Relaxed structures: Li

Superlattices of Li and Ag were built with (001) interfaces. Each has n planes of Li and then n of Ag, and n was varied. Each stands free: its atoms and lattice relaxed, so the two kinds of layer share one in-plane lattice. The two pure crystals are given unstrained, in the same structure.

Li (Fm-3m), relaxed in PW91 (VASP):
{"group": "Fm-3m", "cell": {"a": 4.333}, "sites": [["Li", "4a", 0, 0, 0]]}

LiAg (P4/mmm), 1 + 1 superlattice, relaxed in PBEsol (our DFT code):
{"group": "P4/mmm", "cell": {"a": 3.052, "c": 3.213}, "sites": [["Ag", "1a", 0, 0, 0], ["Li", "1d", 0.5, 0.5, 0.5]]}

LiAg (P4/mmm), 1 + 1 superlattice, relaxed in r2SCAN (our DFT code):
{"group": "P4/mmm", "cell": {"a": 3.088, "c": 3.241}, "sites": [["Ag", "1a", 0, 0, 0], ["Li", "1d", 0.5, 0.5, 0.5]]}

LiAg (P4/nmm), 2 + 2 superlattice, unstable to distortion according to a learned potential, relaxed in PBEsol (our DFT code):
{"group": "P4/nmm", "origin": 2, "cell": {"a": 3.294, "c": 5.918}, "sites": [["Ag", "2c", 0.25, 0.25, 0.1338], ["Li", "2c", 0.25, 0.25, 0.639]]}

LiAg (P4/nmm), 2 + 2 superlattice, unstable to distortion according to a learned potential, relaxed in r2SCAN (our DFT code):
{"group": "P4/nmm", "origin": 2, "cell": {"a": 3.322, "c": 6.013}, "sites": [["Ag", "2c", 0.25, 0.25, 0.1346], ["Li", "2c", 0.25, 0.25, 0.6387]]}

LiAg (P4/nmm), 2 + 2 superlattice, unstable to distortion according to a learned potential, relaxed in PBE (CP2K):
{"group": "P4/nmm", "origin": 2, "cell": {"a": 3.379, "c": 5.981}, "sites": [["Ag", "2c", 0.25, 0.25, 0.1362], ["Li", "2c", 0.25, 0.25, 0.6412]]}

LiAg (P4/mmm), 3 + 3 superlattice, unstable to distortion according to a learned potential, relaxed in PBEsol (our DFT code):
{"group": "P4/mmm", "cell": {"a": 3.381, "c": 8.777}, "sites": [["Ag", "1c", 0.5, 0.5, 0], ["Ag", "2g", 0, 0, 0.1692], ["Li", "1b", 0, 0, 0.5], ["Li", "2h", 0.5, 0.5, 0.3099]]}

LiAg (P4/mmm), 3 + 3 superlattice, unstable to distortion according to a learned potential, relaxed in r2SCAN (our DFT code):
{"group": "P4/mmm", "cell": {"a": 3.422, "c": 8.876}, "sites": [["Ag", "1c", 0.5, 0.5, 0], ["Ag", "2g", 0, 0, 0.1692], ["Li", "1b", 0, 0, 0.5], ["Li", "2h", 0.5, 0.5, 0.3098]]}

LiAg (P4/mmm), 3 + 3 superlattice, unstable to distortion according to a learned potential, relaxed in PBE (CP2K):
{"group": "P4/mmm", "cell": {"a": 3.452, "c": 8.931}, "sites": [["Ag", "1c", 0.5, 0.5, 0], ["Ag", "2g", 0, 0, 0.1713], ["Li", "1b", 0, 0, 0.5], ["Li", "2h", 0.5, 0.5, 0.3105]]}

LiAg (P4/nmm), 4 + 4 superlattice, unstable to distortion according to a learned potential, relaxed in PBEsol (our DFT code):
{"group": "P4/nmm", "origin": 2, "cell": {"a": 3.315, "c": 12.573}, "sites": [["Ag", "2c", 0.25, 0.25, 0.1837], ["Ag", "2c", 0.25, 0.25, 0.9396], ["Li", "2c", 0.25, 0.25, 0.4225], ["Li", "2c", 0.25, 0.25, 0.7141]]}

LiAg (P4/nmm), 4 + 4 superlattice, unstable to distortion according to a learned potential, relaxed in r2SCAN (our DFT code):
{"group": "P4/nmm", "origin": 2, "cell": {"a": 3.353, "c": 12.733}, "sites": [["Ag", "2c", 0.25, 0.25, 0.1838], ["Ag", "2c", 0.25, 0.25, 0.9396], ["Li", "2c", 0.25, 0.25, 0.4229], ["Li", "2c", 0.25, 0.25, 0.714]]}

LiAg (P4/nmm), 4 + 4 superlattice, unstable to distortion according to a learned potential, relaxed in PBE (CP2K):
{"group": "P4/nmm", "origin": 2, "cell": {"a": 3.39, "c": 12.691}, "sites": [["Ag", "2c", 0.25, 0.25, 0.1867], ["Ag", "2c", 0.25, 0.25, 0.9389], ["Li", "2c", 0.25, 0.25, 0.4248], ["Li", "2c", 0.25, 0.25, 0.7117]]}
